LiCdAsO4 (I-4)

LiCdAsO4 was derived from LiMnAsO4 (I-4; itself made from LiMnPO4 by substitution) by replacing Mn by Cd.

How was it computed?
VASP relaxed the cell in PBE, with PBE PAW potentials (Li_sv, O, As, Cd), a 520 eV cutoff, Gaussian smearing of 0.1 eV. That geometry also served for mBJ (VASP). A copy was also relaxed with the machine-learned potential PET-OMat-S.

Computing times, on virtual CPUs of a shared server
Method | k-points | One run
PBE (VASP) | 11×11×11 | 3 min on 2 CPUs
mBJ (VASP) | 11×11×11 | 8.1 min on 2 CPUs
PET-OMat-S | n/a | under 1 s on 1 CPU
One run is the wall time to compute the 7-atom cell from scratch, at fixed geometry with those k-points, plus any analysis of its bands, orbitals and charges, which differs between methods.

What does the calculation predict?
Band gap (eV): PBE gives 2.56, mBJ gives 5.13
Formation energy (eV/atom): PBE gives −1.495
Volume per atom (Å³): PBE gives 15.09, PET-OMat-S gives 15.06
Bulk modulus (GPa): PET-OMat-S gives 49
Harmonic-mean electron mass (m_e): PBE gives 0.462, mBJ gives 0.629

In PBE the gap is indirect; the valence edge is mainly O p.

What is known of its stability?
At 0 K, PET-OMat-S finds no imaginary vibration in a supercell of 56 atoms.

Where are the atoms?
Tetragonal, I-4 (No. 82), with a = 5.165 Å, c = 7.919 Å
Li 2b (0, 0, 1/2)
O 8g (0.323, 0.212, 0.127)
Cd 2a (0, 0, 0)
As 2d (1/2, 0, 1/4)

Li has 4 O at 2.02 Å; Cd has 4 O at 2.23 Å; As has 4 O at 1.73 Å.